Relaxed structures: GeF4

Hydrostatic pressure was applied to GeF4. The atoms and the lattice relaxed at each pressure.

GeF4 (I-43m), relaxed in LDA (GPAW):
{"group": "I-43m", "cell": {"a": 5.129}, "sites": [["F", "8c", 0.192, 0.192, 0.808], ["Ge", "2a", 0, 0, 0]]}

GeF4 (I-43m), at 1 GPa, relaxed in HSE06+D3 (VASP) (doubtful: two programs disagree under rev-vdW-DF2):
{"group": "I-43m", "cell": {"a": 5.31}, "sites": [["F", "8c", 0.1836, 0.1836, 0.8164], ["Ge", "2a", 0, 0, 0]]}

GeF4 (I-43m), at 1 GPa, relaxed in rev-vdW-DF2 (VASP) (doubtful: two programs disagree under rev-vdW-DF2):
{"group": "I-43m", "cell": {"a": 5.272}, "sites": [["F", "8c", 0.1876, 0.1876, 0.8124], ["Ge", "2a", 0, 0, 0]]}

GeF4 (I-43m), at 1 GPa, relaxed in r2SCAN+D3(BJ) (VASP) (doubtful: two programs disagree under rev-vdW-DF2):
{"group": "I-43m", "cell": {"a": 5.168}, "sites": [["F", "8c", 0.1898, 0.1898, 0.8102], ["Ge", "2a", 0, 0, 0]]}

GeF4 (I-43m), at 2 GPa, relaxed in rev-vdW-DF2 (VASP) (doubtful: two programs disagree under rev-vdW-DF2):
{"group": "I-43m", "cell": {"a": 5.189}, "sites": [["F", "8c", 0.1904, 0.1904, 0.8096], ["Ge", "2a", 0, 0, 0]]}

GeF4 (I-43m), at 3 GPa, relaxed in rev-vdW-DF2 (VASP) (doubtful: two programs disagree under rev-vdW-DF2):
{"group": "I-43m", "cell": {"a": 5.125}, "sites": [["F", "8c", 0.1927, 0.1927, 0.8073], ["Ge", "2a", 0, 0, 0]]}

GeF4 (I-43m), at 3 GPa, relaxed in r2SCAN+D3(BJ) (VASP) (doubtful: two programs disagree under rev-vdW-DF2):
{"group": "I-43m", "cell": {"a": 5.052}, "sites": [["F", "8c", 0.1939, 0.1939, 0.8061], ["Ge", "2a", 0, 0, 0]]}

GeF4 (I-43m), at 3 GPa, relaxed in LDA (GPAW):
{"group": "I-43m", "cell": {"a": 4.956}, "sites": [["F", "8c", 0.1986, 0.1986, 0.8014], ["Ge", "2a", 0, 0, 0]]}
